Relaxed structures: RbBr3

In RbBr3, every Br atom was replaced by Cl or I. Each began in the structure of RbBr3, and the atoms and the lattice relaxed within its symmetry.

RbBr3 (I4/mmm), unstable to distortion according to a learned potential, relaxed in PBEsol (VASP):
{"group": "I4/mmm", "cell": {"a": 4.384, "c": 13.274}, "sites": [["Br", "2b", 0, 0, 0.5], ["Br", "4d", 0, 0.5, 0.25], ["Rb", "2a", 0, 0, 0]]}

RbCl3 (I4/mmm), unstable to distortion according to a learned potential, relaxed in PBEsol (VASP) (doubtful):
{"group": "I4/mmm", "cell": {"a": 4.213, "c": 11.836}, "sites": [["Cl", "2b", 0, 0, 0.5], ["Cl", "4d", 0, 0.5, 0.25], ["Rb", "2a", 0, 0, 0]]}
